Relaxed structures: MgZrZn2

The outermost plane of Mg on both faces of a (110) film of MgZrZn2 was replaced by Li, Ag or In. The film has 16 atoms in its cell. They relaxed, at the in-plane lattice that an earlier step gave it.

A (110) film of MgZrZn2, about 9 Å thick, relaxed in PBEsol:
16
Lattice="7.1814 0 0 0 4.3936 0 0 0 19.5394" pbc="T T F"
Mg 0 2.197 6.199
Zn 1.766 0 6.565
Zn 5.416 0 6.565
Zr 3.591 2.197 6.584
Zn 1.67 2.197 8.574
Zn 5.511 2.197 8.574
Mg 0 0 8.718
Zr 3.591 0 8.721
Mg 0 2.197 10.821
Zr 3.591 2.197 10.818
Zn 1.67 0 10.966
Zn 5.511 0 10.966
Zr 3.591 0 12.955
Zn 1.766 2.197 12.975
Zn 5.416 2.197 12.975
Mg 0 0 13.34

A (110) film of MgZrZn2, about 9 Å thick, relaxed in r2SCAN:
16
Lattice="7.1814 0 0 0 4.3936 0 0 0 19.5394" pbc="T T F"
Mg 0 2.197 6.142
Zn 1.738 0 6.54
Zn 5.443 0 6.54
Zr 3.591 2.197 6.51
Zn 1.659 2.197 8.519
Zn 5.522 2.197 8.519
Mg 0 0 8.73
Zr 3.591 0 8.7
Mg 0 2.197 10.809
Zr 3.591 2.197 10.839
Zn 1.659 0 11.02
Zn 5.522 0 11.02
Zr 3.591 0 13.029
Zn 1.738 2.197 12.999
Zn 5.443 2.197 12.999
Mg 0 0 13.398

A (110) film of MgZrZn2, about 9 Å thick, with Li for the outermost Mg, relaxed in PBEsol:
16
Lattice="7.1814 0 0 0 4.3936 0 0 0 20.1421" pbc="T T F"
Li 0 2.197 6.541
Zn 1.753 0 6.922
Zn 5.428 0 6.922
Zr 3.591 2.197 6.897
Zn 1.662 2.197 8.844
Zn 5.52 2.197 8.844
Mg 0 0 9.025
Zr 3.591 0 9.021
Mg 0 2.197 11.117
Zr 3.591 2.197 11.121
Zn 1.662 0 11.298
Zn 5.52 0 11.298
Zr 3.591 0 13.245
Zn 1.753 2.197 13.22
Zn 5.428 2.197 13.22
Li 0 0 13.601

A (110) film of MgZrZn2, about 9 Å thick, with Li for the outermost Mg, relaxed in r2SCAN:
16
Lattice="7.1814 0 0 0 4.3936 0 0 0 20.1421" pbc="T T F"
Li 0 2.197 6.464
Zr 3.591 2.197 6.837
Zn 1.724 0 6.902
Zn 5.457 0 6.902
Zn 1.645 2.197 8.793
Zn 5.537 2.197 8.793
Mg 0 0 9.044
Zr 3.591 0 9
Mg 0 2.197 11.098
Zr 3.591 2.197 11.142
Zn 1.645 0 11.349
Zn 5.537 0 11.349
Zn 1.724 2.197 13.24
Zn 5.457 2.197 13.24
Zr 3.591 0 13.305
Li 0 0 13.678

A (110) film of MgZrZn2, about 9 Å thick, with Ag for the outermost Mg, relaxed in PBEsol:
16
Lattice="7.1814 0 0 0 4.3936 0 0 0 20.1421" pbc="T T F"
Zn 1.699 0 6.816
Zn 5.483 0 6.816
Ag 0 2.197 6.924
Zr 3.591 2.197 6.9
Mg 0 0 8.973
Zr 3.591 0 8.983
Zn 1.723 2.197 8.972
Zn 5.458 2.197 8.972
Zn 1.723 0 11.17
Zn 5.458 0 11.17
Mg 0 2.197 11.169
Zr 3.591 2.197 11.159
Ag 0 0 13.218
Zr 3.591 0 13.242
Zn 1.699 2.197 13.326
Zn 5.483 2.197 13.326

A (110) film of MgZrZn2, about 9 Å thick, with Ag for the outermost Mg, relaxed in r2SCAN:
16
Lattice="7.1814 0 0 0 4.3936 0 0 0 20.1421" pbc="T T F"
Zn 1.68 0 6.79
Zn 5.502 0 6.79
Zr 3.591 2.197 6.843
Ag 0 2.197 6.853
Zn 1.71 2.197 8.938
Zn 5.472 2.197 8.938
Mg 0 0 8.982
Zr 3.591 0 8.963
Zn 1.71 0 11.204
Zn 5.472 0 11.204
Mg 0 2.197 11.16
Zr 3.591 2.197 11.179
Ag 0 0 13.29
Zr 3.591 0 13.299
Zn 1.68 2.197 13.352
Zn 5.502 2.197 13.352

A (110) film of MgZrZn2, about 9 Å thick, with In for the outermost Mg, relaxed in PBEsol:
16
Lattice="7.1814 0 0 0 4.3936 0 0 0 20.1421" pbc="T T F"
In 0 2.197 6.51
Zn 1.744 0 6.786
Zn 5.437 0 6.786
Zr 3.591 2.197 6.859
Mg 0 0 8.967
Zr 3.591 0 8.977
Zn 1.704 2.197 8.984
Zn 5.477 2.197 8.984
Zn 1.704 0 11.159
Zn 5.477 0 11.159
Mg 0 2.197 11.175
Zr 3.591 2.197 11.165
Zr 3.591 0 13.283
Zn 1.744 2.197 13.356
Zn 5.437 2.197 13.356
In 0 0 13.632

A (110) film of MgZrZn2, about 9 Å thick, with In for the outermost Mg, relaxed in r2SCAN:
16
Lattice="7.1814 0 0 0 4.3936 0 0 0 20.1421" pbc="T T F"
In 0 2.197 6.426
Zn 1.718 0 6.766
Zn 5.464 0 6.766
Zr 3.591 2.197 6.786
Zn 1.7 2.197 8.946
Zn 5.481 2.197 8.946
Mg 0 0 8.977
Zr 3.591 0 8.954
Zn 1.7 0 11.196
Zn 5.481 0 11.196
Mg 0 2.197 11.165
Zr 3.591 2.197 11.188
Zr 3.591 0 13.356
Zn 1.718 2.197 13.376
Zn 5.464 2.197 13.376
In 0 0 13.716
